Relaxed structures: Cs6AuCuO2

Biaxial strain was applied to Cs6AuCuO2 in the (0001) plane. Positive strain is tensile. The atoms and the rest of the lattice relaxed, so that the only stress is the imposed one.

Cs6AuCuO2 (P-6m2), -1% biaxial strain in the (0001) plane, relaxed in PBEsol (Quantum ESPRESSO) (doubtful):
{"group": "P-6m2", "cell": {"a": 7.655, "c": 6.97}, "sites": [["Au", "1d", "1/3", "2/3", 0.5], ["Cs", "3j", 0.1609, 0.3219, 0], ["Cs", "3k", 0.3215, 0.1608, 0.5], ["Cu", "1e", "2/3", "1/3", 0], ["O", "2g", 0, 0, 0.2498]]}

Cs6AuCuO2 (P-6m2), -0.5% biaxial strain in the (0001) plane, relaxed in PBEsol (Quantum ESPRESSO) (doubtful):
{"group": "P-6m2", "cell": {"a": 7.694, "c": 6.956}, "sites": [["Au", "1d", "1/3", "2/3", 0.5], ["Cs", "3j", 0.1605, 0.321, 0], ["Cs", "3k", 0.3206, 0.1603, 0.5], ["Cu", "1e", "2/3", "1/3", 0], ["O", "2g", 0, 0, 0.2498]]}

Cs6AuCuO2 (P-6m2), +0.5% biaxial strain in the (0001) plane, relaxed in PBEsol (Quantum ESPRESSO) (doubtful):
{"group": "P-6m2", "cell": {"a": 7.771, "c": 6.952}, "sites": [["Au", "1d", "1/3", "2/3", 0.5], ["Cs", "3j", 0.1595, 0.3189, 0], ["Cs", "3k", 0.3185, 0.1593, 0.5], ["Cu", "1e", "2/3", "1/3", 0], ["O", "2g", 0, 0, 0.2498]]}

Cs6AuCuO2 (P-6m2), +1% biaxial strain in the (0001) plane, relaxed in PBEsol (Quantum ESPRESSO) (doubtful):
{"group": "P-6m2", "cell": {"a": 7.81, "c": 6.95}, "sites": [["Au", "1d", "1/3", "2/3", 0.5], ["Cs", "3j", 0.1589, 0.3178, 0], ["Cs", "3k", 0.3174, 0.1587, 0.5], ["Cu", "1e", "2/3", "1/3", 0], ["O", "2g", 0, 0, 0.2498]]}

Cs6AuCuO2 (P-6m2), +1% biaxial strain in the (0001) plane, other dimensions held, relaxed in PBEsol (Quantum ESPRESSO) (doubtful):
{"group": "P-6m2", "cell": {"a": 7.81, "c": 6.961}, "sites": [["Au", "1d", "1/3", "2/3", 0.5], ["Cs", "3j", 0.1589, 0.3177, 0], ["Cs", "3k", 0.3173, 0.1586, 0.5], ["Cu", "1e", "2/3", "1/3", 0], ["O", "2g", 0, 0, 0.2498]]}
